Relaxed structures: Zr2Rh

Superlattices of Zr2Rh and Zr2Co were built with (001) interfaces. Each has n planes of Rh and then n of Co, and n was varied. Each stands free: its atoms and lattice relaxed, so the two kinds of layer share one in-plane lattice. The two pure crystals are given unstrained, in the same structure.

Zr4CoRh (P4/mmm), 1 + 1 superlattice, spin-polarized, relaxed in PBEsol (GPAW):
{"group": "P4/mmm", "cell": {"a": 3.238, "c": 10.389}, "sites": [["Co", "1a", 0, 0, 0], ["Rh", "1d", 0.5, 0.5, 0.5], ["Zr", "2g", 0, 0, 0.3425], ["Zr", "2h", 0.5, 0.5, 0.1476]]}

Zr4CoRh (P4/nmm), 2 + 2 superlattice, spin-polarized, relaxed in PBEsol (GPAW):
{"group": "P4/nmm", "origin": 2, "cell": {"a": 3.238, "c": 20.765}, "sites": [["Co", "2c", 0.25, 0.25, 0.1228], ["Rh", "2c", 0.25, 0.25, 0.627], ["Zr", "2c", 0.25, 0.25, 0.2938], ["Zr", "2c", 0.25, 0.25, 0.4514], ["Zr", "2c", 0.25, 0.25, 0.8035], ["Zr", "2c", 0.25, 0.25, 0.9512]]}

Zr2Co (I4/mmm), spin-polarized, relaxed in PBEsol (GPAW):
{"group": "I4/mmm", "cell": {"a": 3.19, "c": 10.353}, "sites": [["Co", "2a", 0, 0, 0], ["Zr", "4e", 0, 0, 0.3502]]}
